Computed properties of Au2Ag3 (P2/m)

Au2Ag3 was derived from Pt2Ag3 (R-3m) by replacing Pt by Au, then relaxing it anew from a structure of space group P2/m.

Method
The geometry is from r2SCAN (VASP, 450 eV cutoff) under symmetry constraints. Values from PBEsol (VASP) and the machine-learned potential SevenNet-l3i5 follow a separate relaxation.

Computing times, on virtual CPUs of a shared Intel Xeon server
Method | k-points | One run
r2SCAN (VASP) | 5×12×4 | 3.8 min on 4 CPUs
PBEsol (VASP) | 5×12×4 | 2.2 min on 2 CPUs
SCAN (VASP) | 5×12×4 | 3.7 min on 4 CPUs
MS-PBEl (VASP) | 5×12×4 | 2.6 min on 6 CPUs
SevenNet-l3i5 | n/a | under 1 s on 1 CPU
One run is the wall time to compute the 10-atom cell from scratch, at fixed geometry with those k-points, plus any analysis of its bands, orbitals and charges, which differs between methods.

The density of states is a broadened average over interpolated bands, and can be 20% or more from the value at the Fermi level itself. A review of the runs doubts the density of states from PBEsol (VASP), r2SCAN (VASP), SCAN (VASP) and MS-PBEl (VASP), as the k-mesh, or the interpolation on it, may be too coarse.

Structure
The crystal is monoclinic (P2/m). Its primitive cell in POSCAR format:
Au2Ag3
1.0
7.109 0 0.0114
0 2.9149 0
-2.4205 0 8.3931
Ag Au
6 4
Direct
0.3986 0 0.1989
0.6014 0 0.8011
0.0967 0.5 0.2996
0.9033 0.5 0.7004
0.3014 0.5 0.901
0.6986 0.5 0.099
0 0 0
0.5 0.5 0.5
0.2024 0 0.6
0.7976 0 0.4

Properties
Property | Method and value
Formation energy (eV/atom) | r2SCAN gives −0.060, PBEsol gives −0.046, SevenNet-l3i5 gives −0.038
Volume per atom (Å³) | r2SCAN gives 17.40, PBEsol gives 16.74, SevenNet-l3i5 gives 18.09
Bulk modulus (GPa) | SevenNet-l3i5 gives 110
Density of states at E_F (states/eV per atom) | r2SCAN gives 0.24, PBEsol gives 0.25

It has no band gap in r2SCAN.

Stability
At 0 K, SevenNet-l3i5 finds no imaginary vibration in a supercell of 40 atoms. In r2SCAN another structure, of space group I4/mmm, lies 4 meV/atom lower.